Relaxed structures: Sn3Si6C

Biaxial strain was applied to Sn3Si6C in the (001) plane. Positive strain is tensile. Indices refer to the conventional cell of the ordered crystal (Imm2). The atoms and the rest of the lattice relaxed, so that the only stress is the imposed one.

Sn3Si6C (Imm2), relaxed in PBEsol (our DFT code):
{"group": "Imm2", "cell": {"a": 3.889, "b": 3.914, "c": 28.289}, "sites": [["C", "2b", 0, 0.5, 0.8946], ["Si", "2a", 0, 0, 0.1564], ["Si", "2a", 0, 0, 0.3654], ["Si", "2a", 0, 0, 0.5409], ["Si", "2a", 0, 0, 0.7502], ["Si", "2b", 0, 0.5, 0.4956], ["Si", "2b", 0, 0.5, 0.7035], ["Sn", "2a", 0, 0, 0.9367], ["Sn", "2b", 0, 0.5, 0.0993], ["Sn", "2b", 0, 0.5, 0.3075]]}

Sn3Si6C (Imm2), relaxed in HSE12s (our DFT code):
{"group": "Imm2", "cell": {"a": 3.881, "b": 3.937, "c": 28.235}, "sites": [["C", "2b", 0, 0.5, 0.8956], ["Si", "2a", 0, 0, 0.1561], ["Si", "2a", 0, 0, 0.3638], ["Si", "2a", 0, 0, 0.5411], ["Si", "2a", 0, 0, 0.7499], ["Si", "2b", 0, 0.5, 0.496], ["Si", "2b", 0, 0.5, 0.7035], ["Sn", "2a", 0, 0, 0.9372], ["Sn", "2b", 0, 0.5, 0.0995], ["Sn", "2b", 0, 0.5, 0.3073]]}

Sn3Si6C (Imm2), relaxed in HSE06 (our DFT code):
{"group": "Imm2", "cell": {"a": 3.885, "b": 3.944, "c": 28.255}, "sites": [["C", "2b", 0, 0.5, 0.8955], ["Si", "2a", 0, 0, 0.1561], ["Si", "2a", 0, 0, 0.3637], ["Si", "2a", 0, 0, 0.5412], ["Si", "2a", 0, 0, 0.7499], ["Si", "2b", 0, 0.5, 0.496], ["Si", "2b", 0, 0.5, 0.7035], ["Sn", "2a", 0, 0, 0.9372], ["Sn", "2b", 0, 0.5, 0.0995], ["Sn", "2b", 0, 0.5, 0.3074]]}

Sn3Si6C (Imm2), relaxed in rev-vdW-DF2 (CP2K):
{"group": "Imm2", "cell": {"a": 3.939, "b": 3.956, "c": 28.626}, "sites": [["C", "2b", 0, 0.5, 0.8945], ["Si", "2a", 0, 0, 0.1566], ["Si", "2a", 0, 0, 0.3646], ["Si", "2a", 0, 0, 0.5413], ["Si", "2a", 0, 0, 0.7495], ["Si", "2b", 0, 0.5, 0.4963], ["Si", "2b", 0, 0.5, 0.7032], ["Sn", "2a", 0, 0, 0.9379], ["Sn", "2b", 0, 0.5, 0.0996], ["Sn", "2b", 0, 0.5, 0.3066]]}

Sn3Si6C (Imm2), +1% biaxial strain in the (001) plane, relaxed in PBEsol (our DFT code):
{"group": "Imm2", "cell": {"a": 3.928, "b": 3.953, "c": 28.043}, "sites": [["C", "2a", 0, 0, 0.8945], ["Si", "2a", 0, 0, 0.4955], ["Si", "2a", 0, 0, 0.7036], ["Si", "2b", 0, 0.5, 0.1565], ["Si", "2b", 0, 0.5, 0.3654], ["Si", "2b", 0, 0.5, 0.5409], ["Si", "2b", 0, 0.5, 0.7503], ["Sn", "2a", 0, 0, 0.0993], ["Sn", "2a", 0, 0, 0.3076], ["Sn", "2b", 0, 0.5, 0.9366]]}

Sn3Si6C (Imm2), +1% biaxial strain in the (001) plane, relaxed in HSE12s (our DFT code):
{"group": "Imm2", "cell": {"a": 3.92, "b": 3.977, "c": 28.009}, "sites": [["C", "2b", 0, 0.5, 0.8956], ["Si", "2a", 0, 0, 0.1561], ["Si", "2a", 0, 0, 0.3636], ["Si", "2a", 0, 0, 0.5412], ["Si", "2a", 0, 0, 0.75], ["Si", "2b", 0, 0.5, 0.4959], ["Si", "2b", 0, 0.5, 0.7035], ["Sn", "2a", 0, 0, 0.9372], ["Sn", "2b", 0, 0.5, 0.0995], ["Sn", "2b", 0, 0.5, 0.3074]]}

Sn3Si6C (Imm2), +1% biaxial strain in the (001) plane, relaxed in HSE06 (our DFT code):
{"group": "Imm2", "cell": {"a": 3.924, "b": 3.983, "c": 28.028}, "sites": [["C", "2b", 0, 0.5, 0.8955], ["Si", "2a", 0, 0, 0.1561], ["Si", "2a", 0, 0, 0.3636], ["Si", "2a", 0, 0, 0.5412], ["Si", "2a", 0, 0, 0.75], ["Si", "2b", 0, 0.5, 0.4959], ["Si", "2b", 0, 0.5, 0.7035], ["Sn", "2a", 0, 0, 0.9373], ["Sn", "2b", 0, 0.5, 0.0995], ["Sn", "2b", 0, 0.5, 0.3074]]}

Sn3Si6C (Imm2), +1% biaxial strain in the (001) plane, relaxed in rev-vdW-DF2 (CP2K):
{"group": "Imm2", "cell": {"a": 3.978, "b": 3.996, "c": 28.403}, "sites": [["C", "2b", 0, 0.5, 0.8944], ["Si", "2a", 0, 0, 0.1566], ["Si", "2a", 0, 0, 0.3645], ["Si", "2a", 0, 0, 0.5413], ["Si", "2a", 0, 0, 0.7496], ["Si", "2b", 0, 0.5, 0.4962], ["Si", "2b", 0, 0.5, 0.7032], ["Sn", "2a", 0, 0, 0.9378], ["Sn", "2b", 0, 0.5, 0.0996], ["Sn", "2b", 0, 0.5, 0.3067]]}

Sn3Si6C (Imm2), +2% biaxial strain in the (001) plane, relaxed in PBEsol (our DFT code):
{"group": "Imm2", "cell": {"a": 3.967, "b": 3.992, "c": 27.786}, "sites": [["C", "2a", 0, 0, 0.8944], ["Si", "2a", 0, 0, 0.4954], ["Si", "2a", 0, 0, 0.7036], ["Si", "2b", 0, 0.5, 0.1565], ["Si", "2b", 0, 0.5, 0.3654], ["Si", "2b", 0, 0.5, 0.5408], ["Si", "2b", 0, 0.5, 0.7504], ["Sn", "2a", 0, 0, 0.0993], ["Sn", "2a", 0, 0, 0.3077], ["Sn", "2b", 0, 0.5, 0.9365]]}

Sn3Si6C (Imm2), +2% biaxial strain in the (001) plane, relaxed in r2SCAN (our DFT code):
{"group": "Imm2", "cell": {"a": 3.986, "b": 4.009, "c": 27.899}, "sites": [["C", "2b", 0, 0.5, 0.895], ["Si", "2a", 0, 0, 0.1563], ["Si", "2a", 0, 0, 0.3641], ["Si", "2a", 0, 0, 0.5413], ["Si", "2a", 0, 0, 0.7501], ["Si", "2b", 0, 0.5, 0.4959], ["Si", "2b", 0, 0.5, 0.7034], ["Sn", "2a", 0, 0, 0.9374], ["Sn", "2b", 0, 0.5, 0.0994], ["Sn", "2b", 0, 0.5, 0.3072]]}

Sn3Si6C (Imm2), +2% biaxial strain in the (001) plane, relaxed in HSE12s (our DFT code):
{"group": "Imm2", "cell": {"a": 3.959, "b": 4.016, "c": 27.787}, "sites": [["C", "2b", 0, 0.5, 0.8956], ["Si", "2a", 0, 0, 0.1561], ["Si", "2a", 0, 0, 0.3635], ["Si", "2a", 0, 0, 0.5412], ["Si", "2a", 0, 0, 0.7501], ["Si", "2b", 0, 0.5, 0.4958], ["Si", "2b", 0, 0.5, 0.7035], ["Sn", "2a", 0, 0, 0.9372], ["Sn", "2b", 0, 0.5, 0.0994], ["Sn", "2b", 0, 0.5, 0.3074]]}

Sn3Si6C (Imm2), +2% biaxial strain in the (001) plane, relaxed in HSE06 (our DFT code):
{"group": "Imm2", "cell": {"a": 3.963, "b": 4.022, "c": 27.806}, "sites": [["C", "2a", 0, 0, 0.8955], ["Si", "2a", 0, 0, 0.4958], ["Si", "2a", 0, 0, 0.7036], ["Si", "2b", 0, 0.5, 0.1561], ["Si", "2b", 0, 0.5, 0.3635], ["Si", "2b", 0, 0.5, 0.5412], ["Si", "2b", 0, 0.5, 0.7501], ["Sn", "2a", 0, 0, 0.0995], ["Sn", "2a", 0, 0, 0.3074], ["Sn", "2b", 0, 0.5, 0.9373]]}

Sn3Si6C (Imm2), +2% biaxial strain in the (001) plane, relaxed in rev-vdW-DF2 (CP2K):
{"group": "Imm2", "cell": {"a": 4.017, "b": 4.035, "c": 28.17}, "sites": [["C", "2b", 0, 0.5, 0.8944], ["Si", "2a", 0, 0, 0.1566], ["Si", "2a", 0, 0, 0.3644], ["Si", "2a", 0, 0, 0.5414], ["Si", "2a", 0, 0, 0.7497], ["Si", "2b", 0, 0.5, 0.4962], ["Si", "2b", 0, 0.5, 0.7033], ["Sn", "2a", 0, 0, 0.9378], ["Sn", "2b", 0, 0.5, 0.0996], ["Sn", "2b", 0, 0.5, 0.3068]]}

Sn3Si6C (Imm2), +3% biaxial strain in the (001) plane, relaxed in PBEsol (our DFT code):
{"group": "Imm2", "cell": {"a": 4.006, "b": 4.031, "c": 27.518}, "sites": [["C", "2a", 0, 0, 0.8942], ["Si", "2a", 0, 0, 0.4952], ["Si", "2a", 0, 0, 0.7037], ["Si", "2b", 0, 0.5, 0.1565], ["Si", "2b", 0, 0.5, 0.3654], ["Si", "2b", 0, 0.5, 0.5408], ["Si", "2b", 0, 0.5, 0.7505], ["Sn", "2a", 0, 0, 0.0993], ["Sn", "2a", 0, 0, 0.3079], ["Sn", "2b", 0, 0.5, 0.9364]]}

Sn3Si6C (Imm2), +3% biaxial strain in the (001) plane, relaxed in r2SCAN (our DFT code):
{"group": "Imm2", "cell": {"a": 4.025, "b": 4.048, "c": 27.667}, "sites": [["C", "2a", 0, 0, 0.895], ["Si", "2a", 0, 0, 0.4958], ["Si", "2a", 0, 0, 0.7034], ["Si", "2b", 0, 0.5, 0.1563], ["Si", "2b", 0, 0.5, 0.364], ["Si", "2b", 0, 0.5, 0.5413], ["Si", "2b", 0, 0.5, 0.7502], ["Sn", "2a", 0, 0, 0.0993], ["Sn", "2a", 0, 0, 0.3072], ["Sn", "2b", 0, 0.5, 0.9374]]}

Sn3Si6C (Imm2), +3% biaxial strain in the (001) plane, relaxed in HSE12s (our DFT code):
{"group": "Imm2", "cell": {"a": 3.998, "b": 4.056, "c": 27.567}, "sites": [["C", "2b", 0, 0.5, 0.8956], ["Si", "2a", 0, 0, 0.1561], ["Si", "2a", 0, 0, 0.3635], ["Si", "2a", 0, 0, 0.5412], ["Si", "2a", 0, 0, 0.7501], ["Si", "2b", 0, 0.5, 0.4957], ["Si", "2b", 0, 0.5, 0.7036], ["Sn", "2a", 0, 0, 0.9373], ["Sn", "2b", 0, 0.5, 0.0994], ["Sn", "2b", 0, 0.5, 0.3075]]}

Sn3Si6C (Imm2), +3% biaxial strain in the (001) plane, relaxed in HSE06 (our DFT code):
{"group": "Imm2", "cell": {"a": 4.001, "b": 4.062, "c": 27.583}, "sites": [["C", "2b", 0, 0.5, 0.8955], ["Si", "2a", 0, 0, 0.1561], ["Si", "2a", 0, 0, 0.3634], ["Si", "2a", 0, 0, 0.5413], ["Si", "2a", 0, 0, 0.7501], ["Si", "2b", 0, 0.5, 0.4958], ["Si", "2b", 0, 0.5, 0.7036], ["Sn", "2a", 0, 0, 0.9373], ["Sn", "2b", 0, 0.5, 0.0994], ["Sn", "2b", 0, 0.5, 0.3075]]}

Sn3Si6C (Imm2), +3% biaxial strain in the (001) plane, relaxed in rev-vdW-DF2 (CP2K):
{"group": "Imm2", "cell": {"a": 4.057, "b": 4.075, "c": 27.932}, "sites": [["C", "2a", 0, 0, 0.8944], ["Si", "2a", 0, 0, 0.4961], ["Si", "2a", 0, 0, 0.7033], ["Si", "2b", 0, 0.5, 0.1566], ["Si", "2b", 0, 0.5, 0.3643], ["Si", "2b", 0, 0.5, 0.5414], ["Si", "2b", 0, 0.5, 0.7498], ["Sn", "2a", 0, 0, 0.0995], ["Sn", "2a", 0, 0, 0.3068], ["Sn", "2b", 0, 0.5, 0.9378]]}

Sn3Si6C (Imm2), +3% biaxial strain in the (001) plane, other dimensions held, relaxed in PBEsol (our DFT code):
{"group": "Imm2", "cell": {"a": 4.006, "b": 4.031, "c": 28.289}, "sites": [["C", "2b", 0, 0.5, 0.8946], ["Si", "2a", 0, 0, 0.1564], ["Si", "2a", 0, 0, 0.3649], ["Si", "2a", 0, 0, 0.5411], ["Si", "2a", 0, 0, 0.7503], ["Si", "2b", 0, 0.5, 0.4956], ["Si", "2b", 0, 0.5, 0.7035], ["Sn", "2a", 0, 0, 0.9369], ["Sn", "2b", 0, 0.5, 0.0994], ["Sn", "2b", 0, 0.5, 0.3074]]}

Sn3Si6C (Imm2), +3% biaxial strain in the (001) plane, other dimensions held, relaxed in r2SCAN (our DFT code):
{"group": "Imm2", "cell": {"a": 4.025, "b": 4.048, "c": 28.363}, "sites": [["C", "2a", 0, 0, 0.8953], ["Si", "2a", 0, 0, 0.496], ["Si", "2a", 0, 0, 0.7033], ["Si", "2b", 0, 0.5, 0.1562], ["Si", "2b", 0, 0.5, 0.3636], ["Si", "2b", 0, 0.5, 0.5415], ["Si", "2b", 0, 0.5, 0.75], ["Sn", "2a", 0, 0, 0.0994], ["Sn", "2a", 0, 0, 0.3069], ["Sn", "2b", 0, 0.5, 0.9377]]}

Sn3Si6C (Imm2), +3% biaxial strain in the (001) plane, other dimensions held, relaxed in HSE12s (our DFT code):
{"group": "Imm2", "cell": {"a": 3.998, "b": 4.056, "c": 28.233}, "sites": [["C", "2b", 0, 0.5, 0.8959], ["Si", "2a", 0, 0, 0.156], ["Si", "2a", 0, 0, 0.3631], ["Si", "2a", 0, 0, 0.5415], ["Si", "2a", 0, 0, 0.75], ["Si", "2b", 0, 0.5, 0.496], ["Si", "2b", 0, 0.5, 0.7034], ["Sn", "2a", 0, 0, 0.9376], ["Sn", "2b", 0, 0.5, 0.0995], ["Sn", "2b", 0, 0.5, 0.3072]]}

Sn3Si6C (Imm2), +3% biaxial strain in the (001) plane, other dimensions held, relaxed in HSE06 (our DFT code):
{"group": "Imm2", "cell": {"a": 4.001, "b": 4.062, "c": 28.256}, "sites": [["C", "2a", 0, 0, 0.8958], ["Si", "2a", 0, 0, 0.496], ["Si", "2a", 0, 0, 0.7034], ["Si", "2b", 0, 0.5, 0.156], ["Si", "2b", 0, 0.5, 0.3631], ["Si", "2b", 0, 0.5, 0.5415], ["Si", "2b", 0, 0.5, 0.75], ["Sn", "2a", 0, 0, 0.0995], ["Sn", "2a", 0, 0, 0.3072], ["Sn", "2b", 0, 0.5, 0.9376]]}

Sn3Si6C (Imm2), +3% biaxial strain in the (001) plane, other dimensions held, relaxed in rev-vdW-DF2 (CP2K):
{"group": "Imm2", "cell": {"a": 4.057, "b": 4.075, "c": 28.626}, "sites": [["C", "2b", 0, 0.5, 0.8947], ["Si", "2a", 0, 0, 0.1565], ["Si", "2a", 0, 0, 0.364], ["Si", "2a", 0, 0, 0.5415], ["Si", "2a", 0, 0, 0.7496], ["Si", "2b", 0, 0.5, 0.4963], ["Si", "2b", 0, 0.5, 0.7032], ["Sn", "2a", 0, 0, 0.9381], ["Sn", "2b", 0, 0.5, 0.0997], ["Sn", "2b", 0, 0.5, 0.3065]]}
